Relaxed structures: CaSe

In CaSe, every Se atom was replaced by O, S or Te. Each began in the structure of CaSe, and the atoms and the lattice relaxed within its symmetry.

CaS (Fm-3m), held on the lattice of CaSe, relaxed in PBE (VASP):
{"group": "Fm-3m", "cell": {"a": 5.965}, "sites": [["Ca", "4a", 0, 0, 0], ["S", "4b", 0, 0, 0.5]]}
